Computed properties of Mg2CdAg3Cu2 (C222)

This crystal was modelled from MgAg2Cu (I4/mmm) by replacing 25% of the Ag by Cd in an ordered pattern.

We optimised the atoms and lattice with plane-wave r2SCAN in our DFT code, keeping the symmetry. For comparison we relaxed it with the hybrid HSE06 (our DFT code) and PBEsol (our DFT code).

Computing times, on virtual CPUs of a shared AMD EPYC server
Method | k-points | One run
r2SCAN (our DFT code) | 11×11×9 | 5.6 min on 1 CPU
r2SCAN (VASP) | 11×11×9 | not given
PBEsol (our DFT code) | 11×11×9 | 2.9 min on 1 CPU
r2SCAN (our DFT code, second run) | 11×11×9 | 1.8 min on 2 CPUs
HSE06 (our DFT code) | 9×9×7 | 87 s on 12 CPUs
One run is the wall time to compute the 8-atom cell from scratch, at fixed geometry with those k-points, plus any analysis of its bands, orbitals and charges, which differs between methods.

HSE06 tends to make a metal's bands too wide and its moments too large, so a GGA is often nearer to measurement. The density of states is a broadened average over interpolated bands, and can be 20% or more from the value at the Fermi level itself. The k-mesh alone changes the proportions of a cell here by 0.9%, so axial ratios and single lattice constants are uncertain by about that much.

Property | Method and value
Formation energy (eV/atom) | r2SCAN gives −0.046, HSE06 gives −0.094, PBEsol gives −0.082
Volume per atom (Å³) | r2SCAN gives 16.42, HSE06 gives 16.92, PBEsol gives 16.05
Density of states within 0.4 eV of E_F (states/eV per atom) | r2SCAN gives 0.28, HSE06 gives 0.25, PBEsol gives 0.29

It has no band gap in r2SCAN. It has none in HSE06 either.

At 0 K, the machine-learned potential SevenNet-l3i5 finds no imaginary vibration in a supercell of 64 atoms. Its r2SCAN energy of mixing from MgAg2Cu and MgCd2Cu in the I4/mmm structure is −12 meV/atom.

The crystal is orthorhombic (C222). Its primitive cell in JSON:
{"lattice_angstrom": [[-2.0315, 2.0315, 3.9916], [2.0315, -2.0315, 3.9916], [4.0492, 4.0492, 0.0]], "species": ["Mg", "Mg", "Cu", "Cu", "Cd", "Ag", "Ag", "Ag"], "fractional": [[0.0, 0.0, 0.9852], [0.5, 0.5, 0.5148], [0.5, 0.5, 0.0063], [0.0, 0.0, 0.4937], [0.5, 0.0, 0.25], [0.0, 0.5, 0.75], [0.0, 0.5, 0.25], [0.5, 0.0, 0.75]]}